Relaxed structures: WB3

In WB3, every W atom was replaced by V, Mo or Re. Each began in the structure of WB3, and the atoms and the lattice relaxed within its symmetry.

WB3 (R-3m), relaxed in vdW-DF3-opt2 (Quantum ESPRESSO):
{"group": "R-3m", "cell": {"a": 5.198, "c": 9.396}, "sites": [["B", "18f", 0, 0.3352, 0], ["W", "6c", 0, 0, 0.1662]]}

WB3 (R-3m), relaxed in BLYP (VASP):
{"group": "R-3m", "cell": {"a": 5.223, "c": 9.683}, "sites": [["B", "18f", 0, 0.3344, 0], ["W", "6c", 0, 0, 0.167]]}

VB3 (R-3m), relaxed in vdW-DF3-opt2 (Quantum ESPRESSO):
{"group": "R-3m", "cell": {"a": 5.195, "c": 8.57}, "sites": [["B", "18f", 0, 0.3354, 0], ["V", "6c", 0, 0, 0.1668]]}

VB3 (R-3m), relaxed in BLYP (VASP):
{"group": "R-3m", "cell": {"a": 5.164, "c": 9.145}, "sites": [["B", "18f", 0, 0.3337, 0], ["V", "6c", 0, 0, 0.1644]]}

VB3 (R-3m), relaxed in r2SCAN+SOC (our DFT code):
{"group": "R-3m", "cell": {"a": 5.175, "c": 8.692}, "sites": [["B", "18f", 0, 0.3346, 0], ["V", "6c", 0, 0, 0.1662]]}

VB3 (R-3m), relaxed in HSE06 (our DFT code):
{"group": "R-3m", "cell": {"a": 5.192, "c": 8.433}, "sites": [["B", "18f", 0, 0.3354, 0], ["V", "6c", 0, 0, 0.1676]]}

MoB3 (R-3m), relaxed in BLYP (VASP):
{"group": "R-3m", "cell": {"a": 5.227, "c": 9.65}, "sites": [["B", "18f", 0, 0.3343, 0], ["Mo", "6c", 0, 0, 0.1655]]}

MoB3 (R-3m), relaxed in r2SCAN+SOC (our DFT code):
{"group": "R-3m", "cell": {"a": 5.205, "c": 9.353}, "sites": [["B", "18f", 0, 0.3349, 0], ["Mo", "6c", 0, 0, 0.1648]]}

ReB3 (R-3m), relaxed in BLYP (VASP):
{"group": "R-3m", "cell": {"a": 5.207, "c": 9.714}, "sites": [["B", "18f", 0, 0.3279, 0], ["Re", "6c", 0, 0, 0.1852]]}

ReB3 (R-3m), relaxed in r2SCAN+SOC (our DFT code):
{"group": "R-3m", "cell": {"a": 5.167, "c": 9.409}, "sites": [["B", "18f", 0, 0.3289, 0], ["Re", "6c", 0, 0, 0.1847]]}

ReB3 (R-3m), relaxed in HSE06 (our DFT code):
{"group": "R-3m", "cell": {"a": 5.144, "c": 9.398}, "sites": [["B", "18f", 0, 0.3285, 0], ["Re", "6c", 0, 0, 0.1846]]}

VB3 (R-3m), held on the lattice of WB3, relaxed in r2SCAN (our DFT code):
{"group": "R-3m", "cell": {"a": 5.196, "c": 9.38}, "sites": [["B", "18f", 0, 0.3326, 0], ["V", "6c", 0, 0, 0.1632]]}

VB3 (R-3m), held on the lattice of WB3, relaxed in PBEsol (our DFT code):
{"group": "R-3m", "cell": {"a": 5.195, "c": 9.313}, "sites": [["B", "18f", 0, 0.3331, 0], ["V", "6c", 0, 0, 0.1634]]}

VB3 (R-3m), held on the lattice of WB3, relaxed in BLYP (VASP):
{"group": "R-3m", "cell": {"a": 5.224, "c": 9.683}, "sites": [["B", "18f", 0, 0.3326, 0], ["V", "6c", 0, 0, 0.1627]]}

VB3 (R-3m), held on the lattice of WB3, relaxed in r2SCAN+SOC (our DFT code):
{"group": "R-3m", "cell": {"a": 5.196, "c": 9.375}, "sites": [["B", "18f", 0, 0.3326, 0], ["V", "6c", 0, 0, 0.1633]]}

VB3 (R-3m), held on the lattice of WB3, relaxed in HSE06 (our DFT code):
{"group": "R-3m", "cell": {"a": 5.185, "c": 9.346}, "sites": [["B", "18f", 0, 0.3322, 0], ["V", "6c", 0, 0, 0.163]]}
